Relaxed structures: Mg6NiO8

One point defect at a time was put into Mg6NiO8: O vacancy (6-fold site); O vacancy (5-fold site); Li interstitial. The perfect cell has 60 atoms. Its lattice was held, and the atoms relaxed.

Mg6NiO8 (Fm-3m), relaxed in r2SCAN:
{"group": "Fm-3m", "cell": {"a": 8.327}, "sites": [["Mg", "24d", 0, 0.25, 0.25], ["Ni", "4a", 0, 0, 0], ["O", "8c", 0.25, 0.25, 0.25], ["O", "24e", 0, 0, 0.2274]]}

Mg6NiO8 (Fm-3m), relaxed in r2SCAN+rVV10:
{"group": "Fm-3m", "cell": {"a": 8.307}, "sites": [["Mg", "24d", 0, 0.25, 0.25], ["Ni", "4a", 0, 0, 0], ["O", "8c", 0.25, 0.25, 0.25], ["O", "24e", 0, 0, 0.2277]]}

A neutral O vacancy (6-fold site) in Mg6NiO8 (Fm-3m), 60-atom cell, spin-polarized, relaxed in r2SCAN:
{"group": "P-43m", "cell": {"a": 8.327}, "sites": [["Mg", "6f", 0, 0, 0.2489], ["Mg", "6g", 0.2315, 0.5, 0.5], ["Mg", "12h", 0, 0.2478, 0.5], ["Ni", "4e", 0.252, 0.252, 0.252], ["O", "1a", 0, 0, 0], ["O", "3c", 0, 0.5, 0.5], ["O", "3d", 0, 0, 0.5], ["O", "12i", 0.0209, 0.2516, 0.2516], ["O", "12i", 0.2563, 0.2563, 0.4836]]}

A neutral O vacancy (6-fold site) in Mg6NiO8 (Fm-3m), 60-atom cell, spin-polarized, relaxed in PBEsol:
{"group": "P-43m", "cell": {"a": 8.344}, "sites": [["Mg", "6f", 0, 0, 0.2489], ["Mg", "6g", 0.2325, 0.5, 0.5], ["Mg", "12h", 0, 0.248, 0.5], ["Ni", "4e", 0.252, 0.252, 0.252], ["O", "1a", 0, 0, 0], ["O", "3c", 0, 0.5, 0.5], ["O", "3d", 0, 0, 0.5], ["O", "12i", 0.0211, 0.2515, 0.2515], ["O", "12i", 0.2561, 0.2561, 0.4831]]}

A neutral O vacancy (6-fold site) in Mg6NiO8 (Fm-3m), 60-atom cell, spin-polarized, relaxed in r2SCAN+rVV10:
{"group": "P-43m", "cell": {"a": 8.307}, "sites": [["Mg", "6f", 0, 0, 0.2489], ["Mg", "6g", 0.2318, 0.5, 0.5], ["Mg", "12h", 0, 0.2479, 0.5], ["Ni", "4e", 0.252, 0.252, 0.252], ["O", "1a", 0, 0, 0], ["O", "3c", 0, 0.5, 0.5], ["O", "3d", 0, 0, 0.5], ["O", "12i", 0.0205, 0.2516, 0.2516], ["O", "12i", 0.2562, 0.2562, 0.4839]]}

A neutral O vacancy (5-fold site) in Mg6NiO8 (Fm-3m), 60-atom cell, relaxed in r2SCAN:
{"group": "P4mm", "cell": {"a": 8.327, "c": 8.327}, "sites": [["Mg", "4d", 0.2514, 0.2514, 0.5015], ["Mg", "4d", 0.2517, 0.2517, 0.9993], ["Mg", "4e", 0, 0.248, 0.2511], ["Mg", "4e", 0, 0.2512, 0.751], ["Mg", "4f", 0.2355, 0.5, 0.2456], ["Mg", "4f", 0.257, 0.5, 0.7495], ["Ni", "1a", 0, 0, 0.001], ["Ni", "1b", 0.5, 0.5, 0.0126], ["Ni", "2c", 0, 0.5, 0.4997], ["O", "1a", 0, 0, 0.2297], ["O", "1a", 0, 0, 0.7746], ["O", "1b", 0.5, 0.5, 0.7449], ["O", "2c", 0, 0.5, 0.2712], ["O", "2c", 0, 0.5, 0.7259], ["O", "4d", 0.2496, 0.2496, 0.7507], ["O", "4d", 0.2528, 0.2528, 0.251], ["O", "4e", 0, 0.2273, 0.0021], ["O", "4e", 0, 0.2724, 0.4994], ["O", "4f", 0.2279, 0.5, 0.4969], ["O", "4f", 0.2722, 0.5, 0.006]]}

A neutral O vacancy (5-fold site) in Mg6NiO8 (Fm-3m), 60-atom cell, relaxed in PBEsol:
{"group": "P4mm", "cell": {"a": 8.344, "c": 8.344}, "sites": [["Mg", "4d", 0.2515, 0.2515, 0.5016], ["Mg", "4d", 0.2516, 0.2516, 0.9994], ["Mg", "4e", 0, 0.2481, 0.2511], ["Mg", "4e", 0, 0.2512, 0.7509], ["Mg", "4f", 0.2362, 0.5, 0.2462], ["Mg", "4f", 0.2565, 0.5, 0.7493], ["Ni", "1a", 0, 0, 0.0011], ["Ni", "1b", 0.5, 0.5, 0.0112], ["Ni", "2c", 0, 0.5, 0.4995], ["O", "1a", 0, 0, 0.2295], ["O", "1a", 0, 0, 0.7748], ["O", "1b", 0.5, 0.5, 0.7452], ["O", "2c", 0, 0.5, 0.2711], ["O", "2c", 0, 0.5, 0.7259], ["O", "4d", 0.2496, 0.2496, 0.7508], ["O", "4d", 0.2529, 0.2529, 0.251], ["O", "4e", 0, 0.2272, 0.0021], ["O", "4e", 0, 0.2725, 0.4993], ["O", "4f", 0.2282, 0.5, 0.497], ["O", "4f", 0.2728, 0.5, 0.0058]]}

A neutral O vacancy (5-fold site) in Mg6NiO8 (Fm-3m), 60-atom cell, relaxed in r2SCAN+rVV10:
{"group": "P4mm", "cell": {"a": 8.307, "c": 8.307}, "sites": [["Mg", "4d", 0.2513, 0.2513, 0.5016], ["Mg", "4d", 0.2516, 0.2516, 0.9993], ["Mg", "4e", 0, 0.2481, 0.251], ["Mg", "4e", 0, 0.2511, 0.751], ["Mg", "4f", 0.236, 0.5, 0.2457], ["Mg", "4f", 0.2567, 0.5, 0.7496], ["Ni", "1a", 0, 0, 0.001], ["Ni", "1b", 0.5, 0.5, 0.0125], ["Ni", "2c", 0, 0.5, 0.4997], ["O", "1a", 0, 0, 0.23], ["O", "1a", 0, 0, 0.7742], ["O", "1b", 0.5, 0.5, 0.7451], ["O", "2c", 0, 0.5, 0.271], ["O", "2c", 0, 0.5, 0.7263], ["O", "4d", 0.2496, 0.2496, 0.7507], ["O", "4d", 0.2528, 0.2528, 0.251], ["O", "4e", 0, 0.2276, 0.002], ["O", "4e", 0, 0.272, 0.4994], ["O", "4f", 0.2282, 0.5, 0.497], ["O", "4f", 0.2718, 0.5, 0.0057]]}

A neutral Li interstitial in Mg6NiO8 (Fm-3m), 60-atom cell, spin-polarized, relaxed in r2SCAN:
{"group": "P4/mmm", "cell": {"a": 8.327, "c": 8.327}, "sites": [["Li", "1b", 0, 0, 0.5], ["Mg", "4j", 0.2493, 0.2493, 0], ["Mg", "4k", 0.2532, 0.2532, 0.5], ["Mg", "8s", 0, 0.2497, 0.2478], ["Mg", "8t", 0.2499, 0.5, 0.2485], ["Ni", "1a", 0, 0, 0], ["Ni", "1c", 0.5, 0.5, 0], ["Ni", "2e", 0, 0.5, 0.5], ["O", "2g", 0, 0, 0.2606], ["O", "2h", 0.5, 0.5, 0.2276], ["O", "4i", 0, 0.5, 0.2731], ["O", "4l", 0, 0.2289, 0], ["O", "4m", 0, 0.2698, 0.5], ["O", "4n", 0.2728, 0.5, 0], ["O", "4o", 0.2272, 0.5, 0.5], ["O", "8r", 0.2507, 0.2507, 0.2502]]}

A neutral Li interstitial in Mg6NiO8 (Fm-3m), 60-atom cell, spin-polarized, relaxed in PBEsol:
{"group": "P4/mmm", "cell": {"a": 8.344, "c": 8.344}, "sites": [["Li", "1b", 0, 0, 0.5], ["Mg", "4j", 0.2494, 0.2494, 0], ["Mg", "4k", 0.253, 0.253, 0.5], ["Mg", "8s", 0, 0.2501, 0.2476], ["Mg", "8t", 0.2499, 0.5, 0.2487], ["Ni", "1a", 0, 0, 0], ["Ni", "1c", 0.5, 0.5, 0], ["Ni", "2e", 0, 0.5, 0.5], ["O", "2g", 0, 0, 0.2586], ["O", "2h", 0.5, 0.5, 0.2274], ["O", "4i", 0, 0.5, 0.273], ["O", "4l", 0, 0.2283, 0], ["O", "4m", 0, 0.269, 0.5], ["O", "4n", 0.2729, 0.5, 0], ["O", "4o", 0.2271, 0.5, 0.5], ["O", "8r", 0.2506, 0.2506, 0.2501]]}

A neutral Li interstitial in Mg6NiO8 (Fm-3m), 60-atom cell, spin-polarized, relaxed in r2SCAN+rVV10:
{"group": "P4/mmm", "cell": {"a": 8.307, "c": 8.307}, "sites": [["Li", "1b", 0, 0, 0.5], ["Mg", "4j", 0.2493, 0.2493, 0], ["Mg", "4k", 0.2531, 0.2531, 0.5], ["Mg", "8s", 0, 0.2498, 0.2477], ["Mg", "8t", 0.2499, 0.5, 0.2486], ["Ni", "1a", 0, 0, 0], ["Ni", "1c", 0.5, 0.5, 0], ["Ni", "2e", 0, 0.5, 0.5], ["O", "2g", 0, 0, 0.2605], ["O", "2h", 0.5, 0.5, 0.2279], ["O", "4i", 0, 0.5, 0.2728], ["O", "4l", 0, 0.2293, 0], ["O", "4m", 0, 0.2695, 0.5], ["O", "4n", 0.2725, 0.5, 0], ["O", "4o", 0.2275, 0.5, 0.5], ["O", "8r", 0.2507, 0.2507, 0.2503]]}
